Relaxed structures: MgZn2O3

The amount of Al in strained MgZn2O3 was varied, by putting it in place of one Zn atom (site 2 of 2) in cells of 30 and 12 atoms. In each cell the atoms and the lattice normal to the strained plane relaxed.

Al substituting for Zn (site 2 of 2) in MgZn2O3 (Imm2), under +1% of biaxial strain in the (100) plane ({110} on the underlying cubic axes), 10% Al, relaxed in PBEsol (VASP):
30
Lattice="-3.2751 0 6.4231 6.5485 0 3.2107 1.6367 6.8298 4.8169" pbc="T T T"
O 1.808 1.22 3.217
O 4.74 1.22 3.205
Zn 0.008 2.289 3.226
Al 3.274 2.28 3.211
O 3.282 3.327 4.677
Mg -1.638 0.006 4.817
Zn 1.639 4.545 4.818
O 0.014 3.414 4.853
O -1.676 1.135 6.435
O 1.637 1.13 6.423
O 4.949 1.135 6.41
Zn -0.014 2.241 6.438
Zn 3.287 2.241 6.408
O 1.637 5.719 6.423
O 4.895 5.701 6.413
Mg 3.276 6.825 6.428
O 3.259 3.414 7.992
Zn 1.634 4.545 8.028
Zn 4.911 4.528 8.028
O -0.008 3.327 8.169
Zn 3.265 2.289 9.619
O 1.643 5.734 9.615
O 4.926 5.701 9.643
Mg 3.293 6.82 9.637
Mg 6.546 6.825 9.627
O 3.273 3.418 11.239
Zn 1.646 4.556 11.222
Zn 4.901 4.556 11.257
Mg 3.253 6.82 12.842
O 4.903 5.734 12.864

Al substituting for Zn (site 2 of 2) in MgZn2O3 (Imm2), under +1% of biaxial strain in the (100) plane ({110} on the underlying cubic axes), 25% Al, relaxed in PBEsol (VASP):
12
Lattice="-3.2742 0 -3.2098 3.2747 0 -3.2103 1.6371 -6.8298 1.6049" pbc="T T T"
O 0.01 -1.099 -4.834
Zn 0 -2.274 -3.21
O 1.632 -3.522 -3.082
O 0.159 -5.614 -1.608
O 3.116 -5.614 -1.603
Al 1.637 -4.56 -1.605
Zn -1.637 -4.545 -1.605
O -0.009 -1.099 -1.586
Mg 1.637 -0.006 -1.605
O 1.642 -3.522 -0.129
Mg 0 -6.823 0
Zn 0 -2.301 0
